Relaxed structures: NbRu3

In NbRu3, one Ru atom in 24 was replaced by Pt or Au. All runs used one cell of 32 atoms, in which the atoms and the lattice relaxed.

NbRu3 (Pm-3m), relaxed in r2SCAN+SOC:
{"group": "Pm-3m", "cell": {"a": 3.872}, "sites": [["Nb", "1a", 0, 0, 0], ["Ru", "3c", 0, 0.5, 0.5]]}

Pt substituting for Ru in NbRu3 (Pm-3m), 1 in 24, relaxed in r2SCAN:
{"group": "P4/mmm", "cell": {"a": 7.751, "c": 7.744}, "sites": [["Nb", "4j", 0.2535, 0.2535, 0], ["Nb", "4k", 0.2493, 0.2493, 0.5], ["Pt", "1a", 0, 0, 0], ["Ru", "1b", 0, 0, 0.5], ["Ru", "1c", 0.5, 0.5, 0], ["Ru", "1d", 0.5, 0.5, 0.5], ["Ru", "2e", 0, 0.5, 0.5], ["Ru", "2f", 0, 0.5, 0], ["Ru", "8s", 0, 0.2512, 0.2513], ["Ru", "8t", 0.2496, 0.5, 0.2501]]}

Pt substituting for Ru in NbRu3 (Pm-3m), 1 in 24, relaxed in PBEsol:
{"group": "P4/mmm", "cell": {"a": 7.713, "c": 7.699}, "sites": [["Nb", "4j", 0.2532, 0.2532, 0], ["Nb", "4k", 0.2495, 0.2495, 0.5], ["Pt", "1a", 0, 0, 0], ["Ru", "1b", 0, 0, 0.5], ["Ru", "1c", 0.5, 0.5, 0], ["Ru", "1d", 0.5, 0.5, 0.5], ["Ru", "2e", 0, 0.5, 0.5], ["Ru", "2f", 0, 0.5, 0], ["Ru", "8s", 0, 0.2513, 0.2512], ["Ru", "8t", 0.2497, 0.5, 0.2501]]}

Pt substituting for Ru in NbRu3 (Pm-3m), 1 in 24, relaxed in r2SCAN+SOC:
{"group": "P4/mmm", "cell": {"a": 7.753, "c": 7.74}, "sites": [["Nb", "4j", 0.2537, 0.2537, 0], ["Nb", "4k", 0.2492, 0.2492, 0.5], ["Pt", "1a", 0, 0, 0], ["Ru", "1b", 0, 0, 0.5], ["Ru", "1c", 0.5, 0.5, 0], ["Ru", "1d", 0.5, 0.5, 0.5], ["Ru", "2e", 0, 0.5, 0.5], ["Ru", "2f", 0, 0.5, 0], ["Ru", "8s", 0, 0.2512, 0.251], ["Ru", "8t", 0.2496, 0.5, 0.2502]]}

Pt substituting for Ru in NbRu3 (Pm-3m), 1 in 24, relaxed in HSE06:
{"group": "P4/mmm", "cell": {"a": 7.704, "c": 7.697}, "sites": [["Nb", "4j", 0.2543, 0.2543, 0], ["Nb", "4k", 0.2491, 0.2491, 0.5], ["Pt", "1a", 0, 0, 0], ["Ru", "1b", 0, 0, 0.5], ["Ru", "1c", 0.5, 0.5, 0], ["Ru", "1d", 0.5, 0.5, 0.5], ["Ru", "2e", 0, 0.5, 0.5], ["Ru", "2f", 0, 0.5, 0], ["Ru", "8s", 0, 0.2513, 0.2517], ["Ru", "8t", 0.2492, 0.5, 0.2501]]}

Pt substituting for Ru in NbRu3 (Pm-3m), 1 in 24, relaxed in HISS:
{"group": "P4/mmm", "cell": {"a": 7.676, "c": 7.679}, "sites": [["Nb", "4j", 0.2549, 0.2549, 0], ["Nb", "4k", 0.2489, 0.2489, 0.5], ["Pt", "1a", 0, 0, 0], ["Ru", "1b", 0, 0, 0.5], ["Ru", "1c", 0.5, 0.5, 0], ["Ru", "1d", 0.5, 0.5, 0.5], ["Ru", "2e", 0, 0.5, 0.5], ["Ru", "2f", 0, 0.5, 0], ["Ru", "8s", 0, 0.2507, 0.2516], ["Ru", "8t", 0.2491, 0.5, 0.2506]]}

Au substituting for Ru in NbRu3 (Pm-3m), 1 in 24, relaxed in r2SCAN:
{"group": "P4/mmm", "cell": {"a": 7.769, "c": 7.737}, "sites": [["Au", "1a", 0, 0, 0], ["Nb", "4j", 0.2566, 0.2566, 0], ["Nb", "4k", 0.2491, 0.2491, 0.5], ["Ru", "1b", 0, 0, 0.5], ["Ru", "1c", 0.5, 0.5, 0], ["Ru", "1d", 0.5, 0.5, 0.5], ["Ru", "2e", 0, 0.5, 0.5], ["Ru", "2f", 0, 0.5, 0], ["Ru", "8s", 0, 0.2525, 0.2528], ["Ru", "8t", 0.2495, 0.5, 0.2502]]}

Au substituting for Ru in NbRu3 (Pm-3m), 1 in 24, relaxed in PBEsol:
{"group": "P4/mmm", "cell": {"a": 7.727, "c": 7.698}, "sites": [["Au", "1a", 0, 0, 0], ["Nb", "4j", 0.2561, 0.2561, 0], ["Nb", "4k", 0.2493, 0.2493, 0.5], ["Ru", "1b", 0, 0, 0.5], ["Ru", "1c", 0.5, 0.5, 0], ["Ru", "1d", 0.5, 0.5, 0.5], ["Ru", "2e", 0, 0.5, 0.5], ["Ru", "2f", 0, 0.5, 0], ["Ru", "8s", 0, 0.2524, 0.2527], ["Ru", "8t", 0.2496, 0.5, 0.2501]]}

Au substituting for Ru in NbRu3 (Pm-3m), 1 in 24, relaxed in r2SCAN+SOC:
{"group": "P4/mmm", "cell": {"a": 7.769, "c": 7.737}, "sites": [["Au", "1a", 0, 0, 0], ["Nb", "4j", 0.2567, 0.2567, 0], ["Nb", "4k", 0.249, 0.249, 0.5], ["Ru", "1b", 0, 0, 0.5], ["Ru", "1c", 0.5, 0.5, 0], ["Ru", "1d", 0.5, 0.5, 0.5], ["Ru", "2e", 0, 0.5, 0.5], ["Ru", "2f", 0, 0.5, 0], ["Ru", "8s", 0, 0.2524, 0.2525], ["Ru", "8t", 0.2495, 0.5, 0.2503]]}

Au substituting for Ru in NbRu3 (Pm-3m), 1 in 24, relaxed in HSE06:
{"group": "P4/mmm", "cell": {"a": 7.723, "c": 7.69}, "sites": [["Au", "1a", 0, 0, 0], ["Nb", "4j", 0.2579, 0.2579, 0], ["Nb", "4k", 0.2483, 0.2483, 0.5], ["Ru", "1b", 0, 0, 0.5], ["Ru", "1c", 0.5, 0.5, 0], ["Ru", "1d", 0.5, 0.5, 0.5], ["Ru", "2e", 0, 0.5, 0.5], ["Ru", "2f", 0, 0.5, 0], ["Ru", "8s", 0, 0.2527, 0.2529], ["Ru", "8t", 0.2491, 0.5, 0.2505]]}

Au substituting for Ru in NbRu3 (Pm-3m), 1 in 24, relaxed in HISS:
{"group": "P4/mmm", "cell": {"a": 7.698, "c": 7.667}, "sites": [["Au", "1a", 0, 0, 0], ["Nb", "4j", 0.2586, 0.2586, 0], ["Nb", "4k", 0.248, 0.248, 0.5], ["Ru", "1b", 0, 0, 0.5], ["Ru", "1c", 0.5, 0.5, 0], ["Ru", "1d", 0.5, 0.5, 0.5], ["Ru", "2e", 0, 0.5, 0.5], ["Ru", "2f", 0, 0.5, 0], ["Ru", "8s", 0, 0.2525, 0.2527], ["Ru", "8t", 0.2492, 0.5, 0.2511]]}
